Relaxed structures: LaPdZn2Al

In LaPdZn2Al, every Pd atom was replaced by Li, Cu or Au. Each began in the structure of LaPdZn2Al, and the atoms and the lattice relaxed within its symmetry.

LaPdZn2Al (Imm2), relaxed in r2SCAN+D3(BJ):
{"group": "Imm2", "cell": {"a": 4.13, "b": 4.288, "c": 10.911}, "sites": [["Al", "2b", 0, 0.5, 0.2492], ["La", "2a", 0, 0, 0.9987], ["Pd", "2a", 0, 0, 0.6197], ["Zn", "2a", 0, 0, 0.3856], ["Zn", "2b", 0, 0.5, 0.7511]]}

LaLiZn2Al (Imm2), relaxed in PBEsol:
{"group": "Imm2", "cell": {"a": 4.338, "b": 4.375, "c": 10.328}, "sites": [["Al", "2b", 0, 0.5, 0.2476], ["La", "2a", 0, 0, 0.0036], ["Li", "2a", 0, 0, 0.381], ["Zn", "2a", 0, 0, 0.6199], ["Zn", "2b", 0, 0.5, 0.7436]]}

LaLiZn2Al (Imm2), relaxed in r2SCAN+D3(BJ):
{"group": "Imm2", "cell": {"a": 4.357, "b": 4.393, "c": 10.345}, "sites": [["Al", "2b", 0, 0.5, 0.2472], ["La", "2a", 0, 0, 0.0024], ["Li", "2a", 0, 0, 0.3811], ["Zn", "2a", 0, 0, 0.6221], ["Zn", "2b", 0, 0.5, 0.7429]]}

LaCuZn2Al (Imm2), relaxed in PBEsol:
{"group": "Imm2", "cell": {"a": 4.174, "b": 4.21, "c": 10.555}, "sites": [["Al", "2b", 0, 0.5, 0.2466], ["Cu", "2a", 0, 0, 0.6206], ["La", "2a", 0, 0, 0.0007], ["Zn", "2a", 0, 0, 0.3888], ["Zn", "2b", 0, 0.5, 0.7475]]}

LaCuZn2Al (Imm2), relaxed in r2SCAN+D3(BJ):
{"group": "Imm2", "cell": {"a": 4.191, "b": 4.219, "c": 10.561}, "sites": [["Al", "2b", 0, 0.5, 0.2467], ["Cu", "2a", 0, 0, 0.6212], ["La", "2a", 0, 0, 0.0008], ["Zn", "2a", 0, 0, 0.3875], ["Zn", "2b", 0, 0.5, 0.7479]]}

LaAuZn2Al (Imm2), relaxed in PBEsol:
{"group": "Imm2", "cell": {"a": 4.257, "b": 4.271, "c": 10.871}, "sites": [["Al", "2b", 0, 0.5, 0.2506], ["Au", "2a", 0, 0, 0.6176], ["La", "2a", 0, 0, 0.9961], ["Zn", "2a", 0, 0, 0.3829], ["Zn", "2b", 0, 0.5, 0.757]]}

LaAuZn2Al (Imm2), relaxed in r2SCAN+D3(BJ):
{"group": "Imm2", "cell": {"a": 4.271, "b": 4.279, "c": 10.885}, "sites": [["Al", "2b", 0, 0.5, 0.2506], ["Au", "2a", 0, 0, 0.618], ["La", "2a", 0, 0, 0.9965], ["Zn", "2a", 0, 0, 0.3818], ["Zn", "2b", 0, 0.5, 0.7573]]}

LaLiZn2Al (Imm2), held on the lattice of LaPdZn2Al, relaxed in r2SCAN:
{"group": "Imm2", "cell": {"a": 4.168, "b": 4.321, "c": 10.941}, "sites": [["Al", "2b", 0, 0.5, 0.2554], ["La", "2a", 0, 0, 0.9984], ["Li", "2a", 0, 0, 0.6174], ["Zn", "2a", 0, 0, 0.3827], ["Zn", "2b", 0, 0.5, 0.7503]]}

LaLiZn2Al (Imm2), held on the lattice of LaPdZn2Al, relaxed in PBEsol:
{"group": "Imm2", "cell": {"a": 4.093, "b": 4.273, "c": 10.966}, "sites": [["Al", "2b", 0, 0.5, 0.2553], ["La", "2a", 0, 0, 0.9978], ["Li", "2a", 0, 0, 0.6163], ["Zn", "2a", 0, 0, 0.3858], ["Zn", "2b", 0, 0.5, 0.749]]}

LaLiZn2Al (Imm2), held on the lattice of LaPdZn2Al, relaxed in r2SCAN+D3(BJ):
{"group": "Imm2", "cell": {"a": 4.13, "b": 4.289, "c": 10.914}, "sites": [["Al", "2b", 0, 0.5, 0.2551], ["La", "2a", 0, 0, 0.999], ["Li", "2a", 0, 0, 0.617], ["Zn", "2a", 0, 0, 0.3834], ["Zn", "2b", 0, 0.5, 0.7497]]}
